Relaxed structures: TiTa2NbC4

In TiTa2NbC4, one Ti atom in 4 was replaced by Mg, Ag or Hf. All runs used one cell of 32 atoms, in which the atoms and the lattice relaxed.

Mg substituting for Ti in TiTa2NbC4 (R3m), 1 in 4, relaxed in PBE:
{"group": "R3m", "cell": {"a": 6.307, "c": 30.811}, "sites": [["C", "3a", 0, 0, 0.1249], ["C", "3a", 0, 0, 0.3733], ["C", "3a", 0, 0, 0.6261], ["C", "3a", 0, 0, 0.8754], ["C", "9b", 0.0012, 0.5006, 0.1251], ["C", "9b", 0.0074, 0.5037, 0.3747], ["C", "9b", 0.1674, 0.3347, 0.2087], ["C", "9b", 0.1698, 0.3396, 0.9579], ["Mg", "3a", 0, 0, 0.0001], ["Nb", "3a", 0, 0, 0.7501], ["Nb", "9b", 0.001, 0.5005, 0.7485], ["Ta", "3a", 0, 0, 0.2503], ["Ta", "3a", 0, 0, 0.4996], ["Ta", "9b", 0.1667, 0.3335, 0.8331], ["Ta", "9b", 0.1673, 0.3345, 0.585], ["Ti", "9b", 0.1671, 0.3342, 0.3337]]}

Ag substituting for Ti in TiTa2NbC4 (R3m), 1 in 4, relaxed in PBE:
{"group": "R3m", "cell": {"a": 6.327, "c": 30.963}, "sites": [["Ag", "3a", 0, 0, 0.0024], ["C", "3a", 0, 0, 0.1248], ["C", "3a", 0, 0, 0.373], ["C", "3a", 0, 0, 0.6262], ["C", "3a", 0, 0, 0.8752], ["C", "9b", 0.0022, 0.5011, 0.1252], ["C", "9b", 0.0178, 0.5089, 0.3759], ["C", "9b", 0.1678, 0.3356, 0.2083], ["C", "9b", 0.1731, 0.3463, 0.9558], ["Nb", "3a", 0, 0, 0.7526], ["Nb", "9b", 0.0004, 0.5002, 0.7486], ["Ta", "3a", 0, 0, 0.2494], ["Ta", "3a", 0, 0, 0.4992], ["Ta", "9b", 0.167, 0.3341, 0.8332], ["Ta", "9b", 0.1676, 0.3352, 0.5847], ["Ti", "9b", 0.1684, 0.3367, 0.334]]}
